Relaxed structures: La2Ag2Ti3O10

In La2Ag2Ti3O10, every Ti atom was replaced by Ge, Zr or Hf. Each began in the structure of La2Ag2Ti3O10, and the atoms and the lattice relaxed within its symmetry.

La2Ag2Hf3O10 (I4/mmm), held on the lattice of La2Ag2Ti3O10, relaxed in LDA (Quantum ESPRESSO):
{"group": "I4/mmm", "cell": {"a": 3.795, "c": 27.845}, "sites": [["Ag", "4e", 0, 0, 0.2951], ["Hf", "2a", 0, 0, 0], ["Hf", "4e", 0, 0, 0.154], ["La", "4e", 0, 0, 0.4239], ["O", "4c", 0, 0.5, 0], ["O", "4e", 0, 0, 0.0717], ["O", "4e", 0, 0, 0.2212], ["O", "8g", 0, 0.5, 0.1319]]}
